K2Al2ZrO6 (R-3m)

K2Al2ZrO6 was built from K2B2ZrO6 (R-3m) by replacing B by Al.

How was it computed?
VASP relaxed the cell in PBE, with PBE PAW potentials (O, Al, K_sv, Zr_sv), a 520 eV cutoff, Gaussian smearing of 0.02 eV. That geometry also served for r2SCAN (GPAW). A copy was also relaxed with the machine-learned potential MACE-MPA-0.

Computing times, on virtual CPUs of a shared server
Method | k-points | One run
PBE (VASP) | 5×5×5 | not given
r2SCAN (GPAW) | 5×5×5 | 8.1 min on 4 CPUs
MACE-MPA-0 | n/a | under 1 s on 1 CPU
One run is the wall time to compute the 11-atom cell from scratch, at fixed geometry with those k-points, plus any analysis of its bands, orbitals and charges, which differs between methods.

A machine-learned potential finds that this structure, once disturbed, distorts and gains at least 108 meV per atom.

Where are the atoms?
The crystal is trigonal (R-3m). Its primitive cell in extended XYZ format, in Å:
11
Lattice="2.9274 5.0705 0 -2.9274 5.0705 0 0 -3.3803 5.9442" pbc="T T T"
Al 0 3.38 1.241
Al 0 3.38 4.704
O -1.476 4.232 1.286
O 0 5.084 4.658
O -1.476 2.528 4.658
O 1.476 2.528 4.658
O 0 1.676 1.286
O 1.476 4.232 1.286
K 0 0 3.606
K 0 6.761 2.338
Zr 0 0 0

Zr has 6 O at 2.11 Å; Al has 3 O at 1.70 Å.

What does the calculation predict?
Property | Method and value
Band gap (eV) | PBE gives 2.80, r2SCAN gives 3.41
Formation energy (eV/atom) | PBE gives −2.578, MACE-MPA-0 gives −2.689
Volume per atom (Å³) | PBE gives 16.04, MACE-MPA-0 gives 16.37
Mean static permittivity | PBE gives 11.8
Harmonic-mean electron mass (m_e) | PBE gives 0.474, r2SCAN gives 0.491
Mean electronic permittivity | PBE gives 3.23

In PBE the gap is direct; the valence edge is mainly O p.

What is known of its stability?
At 0 K, PBE finds it unstable against strain.